Relaxed structures: BaRuO3

Hydrostatic pressure was applied to BaRuO3. The atoms and the lattice relaxed at each pressure.

BaRuO3 (Pm-3m), at 2 GPa, spin-polarized, relaxed in PBEsol:
{"group": "Pm-3m", "cell": {"a": 3.957}, "sites": [["Ba", "1b", 0.5, 0.5, 0.5], ["O", "3d", 0, 0, 0.5], ["Ru", "1a", 0, 0, 0]]}

BaRuO3 (Pm-3m), at 4 GPa, spin-polarized, relaxed in PBEsol:
{"group": "Pm-3m", "cell": {"a": 3.944}, "sites": [["Ba", "1b", 0.5, 0.5, 0.5], ["O", "3d", 0, 0, 0.5], ["Ru", "1a", 0, 0, 0]]}

BaRuO3 (Pm-3m), at 6 GPa, spin-polarized, relaxed in PBEsol:
{"group": "Pm-3m", "cell": {"a": 3.931}, "sites": [["Ba", "1b", 0.5, 0.5, 0.5], ["O", "3d", 0, 0, 0.5], ["Ru", "1a", 0, 0, 0]]}

BaRuO3 (Pm-3m), at 8 GPa, spin-polarized, relaxed in PBEsol:
{"group": "Pm-3m", "cell": {"a": 3.919}, "sites": [["Ba", "1b", 0.5, 0.5, 0.5], ["O", "3d", 0, 0, 0.5], ["Ru", "1a", 0, 0, 0]]}
